Relaxed structures: MnAl

In MnAl, every Mn atom was replaced by Ti or Re. Each began in the structure of MnAl, and the atoms and the lattice relaxed within its symmetry.

ReAl (P4/mmm), held on the lattice of MnAl, relaxed in PBE (VASP):
{"group": "P4/mmm", "cell": {"a": 2.751, "c": 3.495}, "sites": [["Al", "1a", 0, 0, 0], ["Re", "1d", 0.5, 0.5, 0.5]]}
